Relaxed structures: Nb2W2S5Se3

One point defect at a time was put into Nb2W2S5Se3: S-on-Se antisite (site 2 of 3); Nb-on-W antisite (next to 3 S and 3 Se). The perfect cell has 48 atoms. Its lattice was held, and the atoms relaxed.

A neutral S-on-Se antisite (site 2 of 3) in Nb2W2S5Se3 (P3m1), 48-atom cell, relaxed in PBE+D3(BJ):
{"group": "P3m1", "cell": {"a": 6.538, "c": 24.58}, "sites": [["Nb", "1a", 0, 0, 0.1319], ["Nb", "1c", "2/3", "1/3", 0.8787], ["Nb", "3d", 0.0001, 0.5001, 0.132], ["Nb", "3d", 0.1648, 0.3296, 0.8785], ["S", "1a", 0, 0, 0.3123], ["S", "1a", 0, 0, 0.4371], ["S", "1a", 0, 0, 0.8135], ["S", "1a", 0, 0, 0.9429], ["S", "1c", "2/3", "1/3", 0.1952], ["S", "1c", "2/3", "1/3", 0.5556], ["S", "3d", 0.0006, 0.5003, 0.9415], ["S", "3d", 0.1666, 0.3332, 0.1952], ["S", "3d", 0.1668, 0.3335, 0.5555], ["S", "3d", 0.5, 0, 0.3123], ["S", "3d", 0.5, 0, 0.4371], ["Se", "1c", "2/3", "1/3", 0.0604], ["Se", "1c", "2/3", "1/3", 0.6864], ["Se", "3d", 0.0001, 0.5001, 0.807], ["Se", "3d", 0.1663, 0.3326, 0.6865], ["Se", "3d", 0.1667, 0.3335, 0.0603], ["W", "1a", 0, 0, 0.6171], ["W", "1c", "2/3", "1/3", 0.3748], ["W", "3d", 0.0001, 0.5001, 0.6172], ["W", "3d", 0.1667, 0.3333, 0.3748]]}

A neutral Nb-on-W antisite (next to 3 S and 3 Se) in Nb2W2S5Se3 (P3m1), 48-atom cell, relaxed in PBE+D3(BJ):
{"group": "P3m1", "cell": {"a": 6.538, "c": 24.58}, "sites": [["Nb", "1a", 0, 0, 0.1325], ["Nb", "1a", 0, 0, 0.6157], ["Nb", "1c", "2/3", "1/3", 0.8798], ["Nb", "3d", 0.1666, 0.3332, 0.8797], ["Nb", "3d", 0.5, 0, 0.1325], ["S", "1a", 0, 0, 0.3124], ["S", "1a", 0, 0, 0.4372], ["S", "1a", 0, 0, 0.9428], ["S", "1c", "2/3", "1/3", 0.1957], ["S", "1c", "2/3", "1/3", 0.5551], ["S", "3d", 0.0002, 0.5001, 0.4373], ["S", "3d", 0.0002, 0.5001, 0.9428], ["S", "3d", 0.1667, 0.3334, 0.1957], ["S", "3d", 0.1695, 0.339, 0.554], ["S", "3d", 0.5, 0.0001, 0.3125], ["Se", "1a", 0, 0, 0.8079], ["Se", "1c", "2/3", "1/3", 0.0608], ["Se", "1c", "2/3", "1/3", 0.6848], ["Se", "3d", 0.1667, 0.3333, 0.0608], ["Se", "3d", 0.1685, 0.3369, 0.6859], ["Se", "3d", 0.5001, 0.0002, 0.808], ["W", "1c", "2/3", "1/3", 0.3749], ["W", "3d", 0.0021, 0.501, 0.616], ["W", "3d", 0.1667, 0.3334, 0.3749]]}
